Relaxed structures: Sr3As2

Films of Sr3As2 with (0001) faces were cut to different thicknesses. Each has the bulk's composition, and bare surfaces. The in-plane lattice was held at the bulk's, and all atoms relaxed.

Sr3As2 (P-3m1), relaxed in r2SCAN (GPAW) (doubtful: it relaxed to a cell whose proportions differ from the given one's by over 8%):
{"group": "P-3m1", "cell": {"a": 5.152, "c": 7.272}, "sites": [["As", "2d", "1/3", "2/3", 0.7761], ["Sr", "1a", 0, 0, 0], ["Sr", "2d", "1/3", "2/3", 0.3295]]}

The (0001) surface of Sr3As2 (P-3m1), 6.7 Å film, relaxed in PBEsol (GPAW):
5
Lattice="5.2126 0 0 -2.6063 4.5143 0 0 0 17.2323" pbc="T T F"
Sr 2.606 1.505 6.597
As 0 3.01 7.187
Sr 0 0 8.616
As 2.606 1.505 10.045
Sr 0 3.01 10.635

The (0001) surface of Sr3As2 (P-3m1), 6.7 Å film, relaxed in r2SCAN (GPAW):
5
Lattice="5.1654 0 0 -2.5827 4.4734 0 0 0 17.2323" pbc="T T F"
Sr 2.583 1.491 6.338
As 0 2.982 7.047
Sr 0 0 8.616
As 2.583 1.491 10.186
Sr 0 2.982 10.894

The (0001) surface of Sr3As2 (P-3m1), 13.5 Å film, relaxed in PBEsol (GPAW):
10
Lattice="5.2126 0 0 -2.6063 4.5143 0 0 0 23.9674" pbc="T T F"
Sr 2.606 1.505 6.602
As 0 3.01 7.195
Sr 0 0 8.646
As 2.606 1.505 10.059
Sr 0 3.01 10.736
Sr 2.606 1.505 13.231
As 0 3.01 13.909
Sr 0 0 15.321
As 2.606 1.505 16.772
Sr 0 3.01 17.365

The (0001) surface of Sr3As2 (P-3m1), 13.5 Å film, relaxed in r2SCAN (GPAW):
10
Lattice="5.1654 0 0 -2.5827 4.4734 0 0 0 23.9674" pbc="T T F"
Sr 2.583 1.491 6.062
As 0 2.982 6.787
Sr 0 0 8.395
As 2.583 1.491 9.985
Sr 0 2.982 10.737
Sr 2.583 1.491 13.231
As 0 2.982 13.982
Sr 0 0 15.572
As 2.583 1.491 17.181
Sr 0 2.982 17.905

The (0001) surface of Sr3As2 (P-3m1), 20.2 Å film, relaxed in PBEsol (GPAW):
15
Lattice="5.2126 0 0 -2.6063 4.5143 0 0 0 30.7025" pbc="T T F"
Sr 2.606 1.505 6.595
As 0 3.01 7.188
Sr 0 0 8.639
As 2.606 1.505 10.054
Sr 0 3.01 10.728
Sr 2.606 1.505 13.227
As 0 3.01 13.906
Sr 0 0 15.351
As 2.606 1.505 16.796
Sr 0 3.01 17.476
Sr 2.606 1.505 19.974
As 0 3.01 20.649
Sr 0 0 22.064
As 2.606 1.505 23.514
Sr 0 3.01 24.107
